Relaxed structures: Sn4Pb4C5Ge3

In Sn4Pb4C5Ge3, every Sn atom was replaced by Zr, Nb or Hf. Each began in the structure of Sn4Pb4C5Ge3, and the atoms and the lattice relaxed within its symmetry.

Sn4Pb4C5Ge3 (P3m1), unstable to distortion according to a learned potential, relaxed in rev-vdW-DF2 (VASP):
{"group": "P3m1", "cell": {"a": 3.596, "c": 31.183}, "sites": [["C", "1b", "1/3", "2/3", 0.7462], ["C", "1b", "1/3", "2/3", 0.9399], ["C", "1c", "2/3", "1/3", 0.0406], ["C", "1c", "2/3", "1/3", 0.6524], ["C", "1c", "2/3", "1/3", 0.8392], ["Ge", "1b", "1/3", "2/3", 0.1618], ["Ge", "1b", "1/3", "2/3", 0.4845], ["Ge", "1c", "2/3", "1/3", 0.3321], ["Pb", "1b", "1/3", "2/3", 0.07], ["Pb", "1b", "1/3", "2/3", 0.8667], ["Pb", "1c", "2/3", "1/3", 0.5766], ["Pb", "1c", "2/3", "1/3", 0.9677], ["Sn", "1b", "1/3", "2/3", 0.3949], ["Sn", "1b", "1/3", "2/3", 0.6748], ["Sn", "1c", "2/3", "1/3", 0.2339], ["Sn", "1c", "2/3", "1/3", 0.7689]]}
